Relaxed structures: Na2Be2PAs

In Na2Be2PAs, every Na atom was replaced by Li or K. Each began in the structure of Na2Be2PAs, and the atoms and the lattice relaxed within its symmetry.

Na2Be2PAs (P-6m2), relaxed in N12 (VASP):
{"group": "P-6m2", "cell": {"a": 3.713, "c": 8.715}, "sites": [["As", "1d", "1/3", "2/3", 0.5], ["Be", "1c", "1/3", "2/3", 0], ["Be", "1f", "2/3", "1/3", 0.5], ["Na", "2g", 0, 0, 0.2451], ["P", "1e", "2/3", "1/3", 0]]}

Li2Be2PAs (P-6m2), relaxed in N12 (VASP):
{"group": "P-6m2", "cell": {"a": 3.663, "c": 7.096}, "sites": [["As", "1d", "1/3", "2/3", 0.5], ["Be", "1c", "1/3", "2/3", 0], ["Be", "1f", "2/3", "1/3", 0.5], ["Li", "2g", 0, 0, 0.2422], ["P", "1e", "2/3", "1/3", 0]]}

K2Be2PAs (P-6m2), relaxed in N12 (VASP):
{"group": "P-6m2", "cell": {"a": 3.771, "c": 10.252}, "sites": [["As", "1d", "1/3", "2/3", 0.5], ["Be", "1c", "1/3", "2/3", 0], ["Be", "1f", "2/3", "1/3", 0.5], ["K", "2g", 0, 0, 0.2465], ["P", "1e", "2/3", "1/3", 0]]}
